Computed properties of Fe13In3 (Amm2)

Fe13In3 was modelled from Fe13Ga3 (Amm2) by replacing Ga by In.

Structure relaxed by r2SCAN in the program VASP. Relaxed separately: PBEsol (VASP) and the machine-learned potential PET-OMat-S.

Computing times, on virtual CPUs of a shared Intel Xeon server
Method | k-points | One run
r2SCAN (VASP) | 4×7×7 | not given
r2SCAN (GPAW) | 4×7×7 | 21 min on 8 CPUs
PBEsol (VASP) | 4×7×7 | not given
PET-OMat-S | n/a | under 1 s on 1 CPU
One run is the wall time to compute the 16-atom cell from scratch, at fixed geometry with those k-points, plus any analysis of its bands, orbitals and charges, which differs between methods.

r2SCAN tends to overstate a metal's moments. The density of states is a broadened average over interpolated bands, and can be 20% or more from the value at the Fermi level itself. The spins were started parallel, and another order may lie lower.

data_Fe13In3
_symmetry_space_group_name_H-M 'Amm2'
_symmetry_Int_Tables_number 38
_cell_length_a 8.439
_cell_length_b 5.862
_cell_length_c 8.722
_cell_angle_alpha 90
_cell_angle_beta 90
_cell_angle_gamma 90
loop_
_atom_site_label
_atom_site_fract_x
_atom_site_fract_y
_atom_site_fract_z
Fe1 0 0 0.008
Fe2 0 0 0.5171
Fe3 0.5 0 0.9737
Fe4 0.246 0 0.2533
Fe5 0 0.2213 0.2647
Fe6 0.5 0.2187 0.2089
Fe7 0.2385 0.239 0.008
In1 0.5 0 0.469
In2 0.2496 0 0.755

Formation energy (eV/atom): r2SCAN gives 0.097, PBEsol gives 0.139, PET-OMat-S gives 0.145
Spin moment per atom (μB): r2SCAN gives 2.17, PBEsol gives 1.91
Volume per atom (Å³): r2SCAN gives 13.48, PBEsol gives 12.73, PET-OMat-S gives 13.36
Bulk modulus (GPa): PET-OMat-S gives 122
Density of states within 0.4 eV of E_F (states/eV per atom): r2SCAN gives 0.55, PBEsol gives 0.79

It has no band gap in r2SCAN, and the states at the Fermi level are mainly Fe d.

At 0 K, PET-OMat-S finds no imaginary vibration in a supercell of 64 atoms. In r2SCAN it is unstable against its elements.